Computed properties of RhAg2 (I4/mmm)

This crystal was derived from RhCu2 (I4/mmm) by replacing Cu by Ag.

How was it computed?
r2SCAN: meta-GGA DFT (our DFT code), gave the structure
HSE06: hybrid DFT (our DFT code), relaxed for itself

Computing times, on virtual CPUs of a shared AMD EPYC server
Method | k-points | One run
r2SCAN (our DFT code) | 15×15×15 | 89 s on 1 CPU
r2SCAN+rVV10 (our DFT code) | 15×15×15 | 52 s on 1 CPU
HSEsol (our DFT code) | 12×12×12 | 54 s on 12 CPUs
HSE06 (our DFT code) | 12×12×12 | 35 s on 16 CPUs
One run is the wall time to compute the 3-atom cell from scratch, at fixed geometry with those k-points, plus any analysis of its bands, orbitals and charges, which differs between methods.

r2SCAN tends to overstate a metal's moments. The plasma energy is the unscreened one, from the bands' slopes on the Fermi surface, which was sampled on a fine grid of its own, and not on the k-mesh. It is not the plasmon's energy, which is shifted by transitions between bands. Among metals that have been measured, Drude fits to optical data mostly come within 10% of such values for simple and noble metals. They are up to about 40% lower for transition metals and their compounds, and lower still for strongly correlated ones. The mean over directions is a root mean square. HSE06 tends to make a metal's bands too wide and its moments too large, so a GGA is often nearer to measurement. The spins were started parallel, and another order may lie lower.

Where are the atoms?
The crystal is tetragonal (I4/mmm). Its primitive cell in extended XYZ format, in Å:
3
Lattice="0 -2.7558 0 -2.7558 0 0 1.3779 -1.3779 -6.3388" pbc="T T T"
Ag -1.378 -1.378 -2.074
Ag 0 -2.756 -4.265
Rh 0 0 0

What does the calculation predict?
Formation energy (eV/atom): r2SCAN gives 0.204, HSE06 gives 0.186
Spin moment per atom (μB): r2SCAN gives 0.26, HSE06 gives 0.39
Volume per atom (Å³): r2SCAN gives 16.05, HSE06 gives 16.43
Drude plasma energy (mean over directions), in eV: r2SCAN gives 6.44

It has no band gap in r2SCAN, and the states at the Fermi level are mainly Rh d. It has none in HSEsol or HSE06 either. VdW-DF2 in the program VASP disagrees on the volume per atom, giving 18.33 Å³. All-electron PBEsol in the program FLEUR disagrees on the spin moment per atom, giving 0.06 μB.

What is known of its stability?
At 0 K, PBEsol in our DFT code finds no imaginary vibration at the zone centre. In r2SCAN it is unstable against its elements.